Relaxed structures: CsAgCl2

Films of CsAgCl2 were cut with (001) or (100) faces. Each has the bulk's composition, and bare surfaces. The in-plane lattice was held at the bulk's, and all atoms relaxed.

The (001) surface of CsAgCl2 (P4/nmm), 9.7 Å film, relaxed in HSE06 (VASP):
8
Lattice="5.1062 0 0 0 5.1062 0 0 0 19.9145" pbc="T T F"
Cl 2.553 0 6.441
Cs 0 2.553 6.984
Ag 2.553 0 8.957
Cl 0 0 9.957
Cl 2.553 2.553 9.957
Ag 0 2.553 10.958
Cs 2.553 0 12.931
Cl 0 2.553 13.473

The (001) surface of CsAgCl2 (P4/nmm), 9.7 Å film, relaxed in PBEsol (VASP):
8
Lattice="4.9661 0 0 0 4.9661 0 0 0 19.9145" pbc="T T F"
Cl 2.483 0 6.491
Cs 0 2.483 7.117
Ag 2.483 0 8.949
Cl 0 0 9.957
Cl 2.483 2.483 9.957
Ag 0 2.483 10.965
Cs 2.483 0 12.798
Cl 0 2.483 13.423

The (001) surface of CsAgCl2 (P4/nmm), 9.7 Å film, relaxed in r2SCAN (VASP):
8
Lattice="5.0608 0 0 0 5.0608 0 0 0 19.9145" pbc="T T F"
Cl 2.53 0 6.455
Cs 0 2.53 7.066
Ag 2.53 0 8.957
Cl 0 0 9.957
Cl 2.53 2.53 9.957
Ag 0 2.53 10.957
Cs 2.53 0 12.849
Cl 0 2.53 13.46

The (100) surface of CsAgCl2 (P4/nmm), 12.4 Å film, relaxed in HSE06 (VASP):
20
Lattice="5.1062 0 0 0 9.993 0 0 0 22.9317" pbc="T T F"
Cl 2.553 9.862 6.182
Ag 0 1.05 6.422
Cl 0 3.548 6.579
Cs 0 6.975 6.606
Ag 2.553 9.1 8.797
Cs 2.553 3.025 8.898
Cl 2.553 6.529 8.929
Cl 0 9.94 8.892
Ag 0 0.974 11.466
Cl 0 3.507 11.466
Cs 0 7.017 11.466
Cl 2.553 9.979 11.466
Cs 2.553 3.025 14.034
Cl 2.553 6.529 14.002
Cl 0 9.94 14.04
Ag 2.553 9.1 14.135
Cs 0 6.975 16.326
Cl 0 3.548 16.353
Ag 0 1.05 16.509
Cl 2.553 9.862 16.75

The (100) surface of CsAgCl2 (P4/nmm), 12.4 Å film, relaxed in PBEsol (VASP):
20
Lattice="4.9661 0 0 0 9.7318 0 0 0 22.9317" pbc="T T F"
Cl 2.483 9.673 6.358
Ag 0 1.045 6.605
Cl 0 3.49 6.655
Cs 0 6.845 6.717
Ag 2.483 8.805 8.88
Cs 2.483 2.866 8.951
Cl 2.483 6.304 8.994
Cl 0 9.664 8.984
Ag 0 0.969 11.466
Cl 0 3.437 11.466
Cs 0 6.872 11.466
Cl 2.483 9.698 11.466
Cl 2.483 6.304 13.938
Cl 0 9.664 13.948
Cs 2.483 2.866 13.981
Ag 2.483 8.805 14.052
Cs 0 6.845 16.215
Ag 0 1.045 16.327
Cl 0 3.49 16.276
Cl 2.483 9.673 16.574

The (100) surface of CsAgCl2 (P4/nmm), 12.4 Å film, relaxed in r2SCAN (VASP):
20
Lattice="5.0608 0 0 0 9.8555 0 0 0 22.9317" pbc="T T F"
Cl 2.53 9.764 6.236
Ag 0 1.038 6.477
Cl 0 3.524 6.6
Cs 0 6.928 6.631
Ag 2.53 8.948 8.831
Cs 2.53 2.906 8.921
Cl 0 9.797 8.928
Cl 2.53 6.398 8.96
Ag 0 0.973 11.466
Cl 0 3.487 11.466
Cs 0 6.964 11.466
Cl 2.53 9.833 11.466
Cs 2.53 2.906 14.01
Cl 2.53 6.398 13.972
Cl 0 9.797 14.004
Ag 2.53 8.948 14.1
Cl 0 3.524 16.332
Cs 0 6.928 16.301
Ag 0 1.038 16.455
Cl 2.53 9.764 16.696
